Relaxed structures: Ru2Cl3Br3

One point defect at a time was put into Ru2Cl3Br3: Cl vacancy (site 1 of 2); Br-on-Cl antisite (site 1 of 2); Br vacancy (site 2 of 2). The perfect cell has 32 atoms. Its lattice was held, and the atoms relaxed.

A neutral Cl vacancy (site 1 of 2) in Ru2Cl3Br3 (Amm2), 32-atom cell, relaxed in rVV10:
31
Lattice="5.8126 0 -6.2572 5.8126 0 6.2572 0 -10.8112 0" pbc="T T T"
Cl 5.924 -10.777 -4.297
Br 5.808 -7.197 -4.084
Br 5.822 -3.621 -4.117
Ru 4.357 -5.399 -3.092
Ru 7.275 -5.412 -3.092
Cl 2.906 -7.055 -2.111
Cl 8.719 -7.069 -2.111
Cl 2.906 -3.733 -2.132
Cl 8.719 -3.733 -2.13
Br 2.906 -0.072 -2.073
Br 8.719 -10.765 -1.983
Cl 5.817 -5.383 -1.167
Br 5.794 -1.803 -1.002
Br 5.676 -8.961 -0.915
Ru 7.162 -10.795 0.019
Ru 10.276 -10.795 0.019
Ru 1.47 -0.089 -0.031
Ru 4.342 -0.089 -0.031
Cl 2.906 -1.714 0.933
Cl 8.719 -1.587 0.929
Cl 8.719 -9.177 0.973
Br 2.906 -5.465 1.096
Br 8.719 -5.4 1.103
Cl 5.701 -10.777 1.96
Br 5.803 -3.621 2.14
Br 5.818 -7.197 2.173
Ru 4.35 -5.412 3.166
Ru 7.268 -5.399 3.166
Cl 5.808 -5.383 5.09
Br 5.949 -8.961 5.343
Br 5.832 -1.803 5.255

A neutral Br-on-Cl antisite (site 1 of 2) in Ru2Cl3Br3 (Amm2), 32-atom cell, relaxed in rVV10:
32
Lattice="5.8126 0 -6.2572 5.8126 0 6.2572 0 -10.8112 0" pbc="T T T"
Cl 5.799 -0.008 -4.315
Br 5.811 -7.182 -4.122
Br 5.807 -3.613 -4.107
Ru 4.35 -5.401 -3.099
Ru 7.27 -5.396 -3.096
Cl 2.906 -7.069 -2.133
Cl 8.719 -7.055 -2.116
Cl 2.906 -3.744 -2.116
Cl 8.719 -3.743 -2.115
Br 2.906 -0.004 -2.036
Br 8.719 -0.049 -2.047
Cl 5.809 -5.412 -1.175
Br 5.84 -9.048 -1.016
Br 5.812 -1.81 -0.984
Ru 1.448 0 0.021
Ru 4.365 0 0.021
Ru 7.279 -0.026 0.02
Ru 10.159 -0.026 0.02
Cl 8.719 -9.167 0.989
Cl 8.719 -1.682 1.012
Cl 2.906 -1.646 1.003
Br 2.906 -9.018 1.057
Br 2.906 -5.363 1.098
Br 8.719 -5.402 1.092
Cl 5.826 -0.008 1.943
Br 5.814 -7.182 2.136
Br 5.818 -3.613 2.15
Ru 4.355 -5.396 3.162
Ru 7.275 -5.401 3.158
Cl 5.817 -5.412 5.082
Br 5.785 -9.048 5.241
Br 5.813 -1.81 5.273

A neutral Br vacancy (site 2 of 2) in Ru2Cl3Br3 (Amm2), 32-atom cell, relaxed in rVV10:
{"group": "Amm2", "cell": {"a": 10.811, "b": 11.625, "c": 12.514}, "sites": [["Br", "2a", 0, 0, 0.9065], ["Br", "2b", 0.5, 0, 0.1647], ["Br", "2b", 0.5, 0, 0.6654], ["Br", "8f", 0.1619, 0.235, 0.3336], ["Br", "8f", 0.3349, 0.25, 0.5818], ["Cl", "4c", 0.1465, 0, 0.6735], ["Cl", "4c", 0.152, 0, 0.1568], ["Cl", "4c", 0.3456, 0, 0.4232], ["Cl", "4c", 0.3469, 0, 0.9213], ["Cl", "4d", 0, 0.2485, 0.0905], ["Cl", "4e", 0.5, 0.2496, 0.3468], ["Ru", "4d", 0, 0.1216, 0.2348], ["Ru", "4d", 0, 0.1362, 0.7474], ["Ru", "4e", 0.5, 0.1244, 0.5005], ["Ru", "4e", 0.5, 0.1245, 0.9997]]}
